Crystal record: K2LiFeH6 (P4/mmm)

K2LiFeH6 was derived from K2CuFeF6 (P4/mmm; itself made from TlNiF3 by substitution) by replacing F by H, then replacing Cu by Li.

Structure relaxed by PBE in the program GPAW. Relaxed separately: the machine-learned potential PET-OMat-S and AM05 (VASP).

Computing times, on virtual CPUs of a shared server
Method | k-points | One run
PBE (GPAW) | 10×10×4 | 3.1 min on 2 CPUs
AM05 (VASP) | 10×10×4 | not given
PET-OMat-S | n/a | under 1 s on 1 CPU
One run is the wall time to compute the 10-atom cell from scratch, at fixed geometry with those k-points, plus any analysis of its bands, orbitals and charges, which differs between methods.

The density of states is a broadened average over interpolated bands, and can be 20% or more from the value at the Fermi level itself. Bulk K2LiFeH6 was computed with parallel spins. At its relaxed geometry under PBE, the lower of two antiparallel starts ends within 15 meV per magnetic atom, so the true order is left open.

The crystal is tetragonal (P4/mmm). Its primitive cell in POSCAR format:
K2LiFeH6
1.0
0 0 3.6818
-3.6818 0 0
0 -8.7644 0
H K Fe Li
6 2 1 1
Direct
0 0 0.3149
0.5 0 0
0 0.5 0
0 0 0.6851
0.5 0 0.5
0 0.5 0.5
0.5 0.5 0.2334
0.5 0.5 0.7666
0 0 0.5
0 0 0

Property | PBE | PET-OMat-S | AM05
Formation energy (eV/atom) | −0.005 | −0.027 | 0.035
Spin moment per atom (μB) | 0.24 | n/a | 0.19
Volume per atom (Å³) | 11.88 | 11.93 | 11.38
Bulk modulus (GPa) | n/a | 29 | n/a
Density of states at E_F (states/eV per atom) | 0.53 | n/a | 0.54
Highest phonon at Γ (cm⁻¹) | n/a | 1650 | n/a

It has no band gap in PBE, and the states at the Fermi level are mainly Fe d.

At 0 K, local-orbital PBEsol in the program SIESTA finds no imaginary vibration at the zone centre.